Relaxed structures: NbSiC2

In NbSiC2, every Si atom was replaced by Al or V. Each began in the structure of NbSiC2, and the atoms and the lattice relaxed within its symmetry.

NbSiC2 (P3m1), relaxed in optB88-vdW (VASP):
{"group": "P3m1", "cell": {"a": 3.217, "c": 5.559}, "sites": [["C", "1b", "1/3", "2/3", 0.8457], ["C", "1c", "2/3", "1/3", 0.4011], ["Nb", "1c", "2/3", "1/3", 0.0061], ["Si", "1b", "1/3", "2/3", 0.497]]}

NbSiC2 (P3m1), relaxed in r2SCAN (our DFT code):
{"group": "P3m1", "cell": {"a": 3.214, "c": 5.513}, "sites": [["C", "1b", "1/3", "2/3", 0.8466], ["C", "1c", "2/3", "1/3", 0.4017], ["Nb", "1c", "2/3", "1/3", 0.0044], ["Si", "1b", "1/3", "2/3", 0.4973]]}

NbAlC2 (P3m1), relaxed in PBEsol (our DFT code) (doubtful):
{"group": "P3m1", "cell": {"a": 3.574, "c": 4.404}, "sites": [["Al", "1b", "1/3", "2/3", 0.4377], ["C", "1b", "1/3", "2/3", 0.9354], ["C", "1c", "2/3", "1/3", 0.4361], ["Nb", "1c", "2/3", "1/3", 0.9408]]}

NbAlC2 (P3m1), relaxed in r2SCAN (our DFT code):
{"group": "P3m1", "cell": {"a": 3.538, "c": 4.615}, "sites": [["Al", "1b", "1/3", "2/3", 0.4525], ["C", "1b", "1/3", "2/3", 0.9094], ["C", "1c", "2/3", "1/3", 0.4164], ["Nb", "1c", "2/3", "1/3", 0.9717]]}

NbVC2 (P-6m2), relaxed in optB88-vdW (VASP):
{"group": "P-6m2", "cell": {"a": 3.605, "c": 4.283}, "sites": [["C", "1b", 0, 0, 0.5], ["C", "1c", "1/3", "2/3", 0], ["Nb", "1d", "1/3", "2/3", 0.5], ["V", "1a", 0, 0, 0]]}

NbVC2 (P3m1), held on the lattice of NbSiC2, relaxed in PBEsol (our DFT code):
{"group": "P3m1", "cell": {"a": 3.194, "c": 5.503}, "sites": [["C", "1b", "1/3", "2/3", 0.8528], ["C", "1c", "2/3", "1/3", 0.3887], ["Nb", "1c", "2/3", "1/3", 0.0081], ["V", "1b", "1/3", "2/3", 0.5005]]}

NbVC2 (P3m1), held on the lattice of NbSiC2, relaxed in optB88-vdW (VASP):
{"group": "P3m1", "cell": {"a": 3.217, "c": 5.559}, "sites": [["C", "1b", "1/3", "2/3", 0.853], ["C", "1c", "2/3", "1/3", 0.3877], ["Nb", "1c", "2/3", "1/3", 0.0084], ["V", "1b", "1/3", "2/3", 0.5009]]}

NbVC2 (P3m1), held on the lattice of NbSiC2, relaxed in r2SCAN (our DFT code):
{"group": "P3m1", "cell": {"a": 3.214, "c": 5.514}, "sites": [["C", "1b", "1/3", "2/3", 0.8538], ["C", "1c", "2/3", "1/3", 0.3889], ["Nb", "1c", "2/3", "1/3", 0.007], ["V", "1b", "1/3", "2/3", 0.5004]]}
